Monoclinic Li4Mn5Ni3O16 from first principles

The starting structure is Materials Project mp-756534.

VASP relaxed the atoms and the lattice in PBE+U, with PBE PAW potentials (Li_sv, O, Mn_pv, Ni_pv), a 520 eV cutoff, Gaussian smearing of 0.05 eV, U = 3.9 eV on Mn d, U = 6.2 eV on Ni d and 5×5×3 k-points along the computed cell's own vectors. r2SCAN was run once at that geometry, with no U, from the same starting spins. The spins are collinear and spin–orbit coupling is left out, so no moment has an orbital part. An atom's moment is the part within a sphere round it, so the atoms' moments needn't add up to the cell's. In a test, such moments on V to Ni lay typically 0.2 to 0.4 μB from measured ordered moments. In a test, a search of spin orders like the one below ended with antiparallel spins for three in four known antiferromagnets, and with parallel ones for seven in eight ferromagnets.

Computing times, on virtual CPUs of a shared Intel Xeon server
Method | k-points | Work | Runs | Total CPU time
PBE+U (VASP) | 5×5×3 | 1 cell of 28 atoms, relaxed | 10 | 27 h
r2SCAN (VASP) | 5×5×3 | 1 cell of 28 atoms, fixed geometry | 1 | 3.6 h
A total includes any relaxation, mostly from another method's geometry, and further runs for band edges, spin states, other properties or references, whose cells and meshes can differ.

In a metal, r2SCAN tends to overstate moments. The PBE+U formation energy is against the pure elements, each relaxed by the same method but with no U on Mn or Ni. It includes the fitted corrections of Wang et al. (2021) that the Materials Project uses: −0.687 eV for each O, −1.668 eV for each Mn and −2.541 eV for each Ni. In a test on known compounds, such values lay typically 0.05 eV per atom from measured enthalpies, and over 0.18 in one case of ten. It doesn't show whether the crystal is stable against other compounds.

The crystal is monoclinic (Cm). Its 28-atom cell in POSCAR format:
Li4Mn5Ni3O16
1.0
5.071 -2.8756 -0.0104
5.071 2.8756 -0.0104
-0.3294 0 9.3641
Li O Mn Ni
4 16 5 3
Direct
0.6622 0.6622 0.8986
0.9934 0.9934 0.991
0.004 0.004 0.496
0.3322 0.3322 0.3996
0.3417 0.8416 0.5976
0.5198 0.5198 0.3378
0.657 0.657 0.1068
0.0071 0.0071 0.3076
0.0046 0.0046 0.8019
0.8416 0.3417 0.5976
0.5072 0.9611 0.3464
0.9611 0.5072 0.3464
0.1621 0.1621 0.1023
0.839 0.839 0.59
0.0349 0.4708 0.8479
0.4708 0.0349 0.8479
0.329 0.329 0.6106
0.1753 0.6682 0.0949
0.4757 0.4757 0.8459
0.6682 0.1753 0.0949
0.3391 0.8317 0.2136
0.6717 0.6717 0.4862
0.8317 0.3391 0.2136
0.1721 0.1721 0.7154
0.3371 0.3371 0.9825
0.8304 0.8304 0.2124
0.1686 0.6622 0.7112
0.6622 0.1686 0.7112

Spin moments in μB, in the same order of atoms:
PBE+U: 0.00 0.00 0.00 0.00 −0.06 −0.14 −0.07 −0.06 −0.17 −0.06 −0.10 −0.10 −0.09 −0.17 −0.06 −0.06 −0.20 −0.06 −0.23 −0.06 3.16 3.34 3.16 3.15 3.34 1.69 1.38 1.38
r2SCAN: 0.00 0.00 0.00 0.00 0.05 −0.05 0.03 0.02 −0.06 0.05 0.02 0.02 −0.01 −0.04 0.06 0.06 −0.08 0.04 −0.05 0.04 2.93 3.09 2.93 2.91 3.08 1.47 1.02 1.02

Property | Method and value
Net spin moment of the 28-atom cell | PBE+U gives 19.00 μB, r2SCAN gives 19.00 μB
Formation energy | PBE+U gives −1.788 eV/atom
Volume | PBE+U gives 9.75 Å³ per atom

In PBE+U the state given has parallel spins, and no gap or one of under 0.1 eV. Its spins started with sizes of 5 μB on Mn and 1 μB on Ni. The crystal was first relaxed from a start with parallel spins, and two other patterns of signs were then tried at that geometry. The first state is the one given. The nearest other had antiparallel spins that don't cancel, with a net moment of 7.00 μB for this cell, and lay 29 meV per atom of Mn or Ni above it. An order that wasn't tried may lie lower. The relaxation kept the symmetry of the atoms and their starting spins. Any distortions of under 0.02 Å were then averaged out.